Crystal record: Hf3NbN4 (R-3m)

The starting structure is that of HfN (Fm-3m), with 1/4 of the Hf replaced by Nb in one ordered arrangement.

How was it computed?
Structure relaxed by PBE in the program VASP. Relaxed separately: the machine-learned potential PET-OMAD-S.

Computing times, on virtual CPUs of a shared server
Method | k-points | One run
PBE (VASP) | 13×13×13 | 3 min on 4 CPUs
rSCAN (VASP) | 13×13×13 | 3 min on 12 CPUs
PET-OMAD-S | n/a | under 1 s on 1 CPU
One run is the wall time to compute the 8-atom cell from scratch, at fixed geometry with those k-points, plus any analysis of its bands, orbitals and charges, which differs between methods.

The density of states is a broadened average over interpolated bands, and can be 20% or more from the value at the Fermi level itself. The k-mesh alone can make changes of about 3% in the density of states, so its trend here is hardly resolved.

Where are the atoms?
The crystal is trigonal (R-3m). Its primitive cell in extended XYZ format, in Å:
8
Lattice="-3.1915 0 0 -1.5957 -2.7639 0 1.5957 0.9213 10.3811" pbc="T T T"
N -1.596 -0.921 9.054
N -3.191 -1.843 6.498
N 0 0 3.883
N -1.596 -0.921 1.327
Nb -1.596 -0.921 5.191
Hf 0 0 0
Hf 0 0 7.736
Hf -3.191 -1.843 2.645

What does the calculation predict?
Property | PBE | PET-OMAD-S
Formation energy (eV/atom) | −1.576 | −1.748
Volume per atom (Å³) | 11.45 | 11.15
Bulk modulus (GPa) | n/a | 253
Density of states at E_F (states/eV per atom) | 0.34 | n/a

It has no band gap in PBE, and the states at the Fermi level are mainly Hf d and Nb d.

What is known of its stability?
At 0 K, PET-OMAD-S finds it unstable, with imaginary vibration in a supercell of 32 atoms (down to 240i cm⁻¹).